Crystal record: Li3LuSc2Pt3Ge3 (Imm2)

This crystal was modelled from LiScPtGe (F-43m) by replacing 33.3% of the Sc by Lu in an ordered pattern.

Method
We optimised the atoms and lattice with plane-wave r2SCAN in our DFT code, keeping the symmetry. We then ran the hybrid HSE06 (our DFT code) on the result. For comparison we relaxed it with PBEsol (our DFT code).

Computing times, on virtual CPUs of a shared AMD EPYC server
Method | k-points | One run
r2SCAN (our DFT code) | 6×6×6 | 1.7 min on 1 CPU
PBEsol (our DFT code) | 6×6×6 | 76 s on 1 CPU
SCAN+rVV10 (VASP) | 6×6×6 | not given
MS2 (VASP) | 6×6×6 | not given
HSE06 (our DFT code) | 4×4×4 | 66 s on 2 CPUs
DSH+SOC (our DFT code) | 4×4×4 | 3.4 min on 8 CPUs
One run is the wall time to compute the 12-atom cell from scratch, at fixed geometry with those k-points, plus any analysis of its bands, orbitals and charges, which differs between methods. One run of DSH+SOC (our DFT code) leaves out the run for its permittivity.

Spin-orbit coupling is left out of the properties listed below, though the crystal holds Pt.

Structure
data_Li3LuSc2Pt3Ge3
_symmetry_space_group_name_H-M 'Imm2'
_symmetry_Int_Tables_number 44
_cell_length_a 4.459
_cell_length_b 13.38
_cell_length_c 6.314
_cell_angle_alpha 90
_cell_angle_beta 90
_cell_angle_gamma 90
loop_
_atom_site_label
_atom_site_fract_x
_atom_site_fract_y
_atom_site_fract_z
Li1 0 0 0.0135
Li2 0 0.3305 0.9934
Lu1 0 0.5 0.25
Sc1 0 0.1678 0.2501
Ge1 0.5 0 0.2492
Ge2 0 0.166 0.7504
Pt1 0 0 0.4886
Pt2 0 0.3304 0.5054

Stability
At 0 K, r2SCAN finds no imaginary vibration at the zone centre.

Properties
Property | Method and value
Band gap (eV) | r2SCAN gives 1.01, HSE06 gives 1.21, PBEsol gives 0.86
Formation energy (eV/atom) | r2SCAN gives −0.946, PBEsol gives −0.906
Volume per atom (Å³) | r2SCAN gives 15.70, PBEsol gives 15.41
Bulk modulus (GPa) | PBEsol gives 120
Harmonic-mean electron mass (m_e) | r2SCAN gives 0.748, PBEsol gives 5.470
Shear modulus (GPa) | PBEsol gives 57

In r2SCAN the gap is indirect.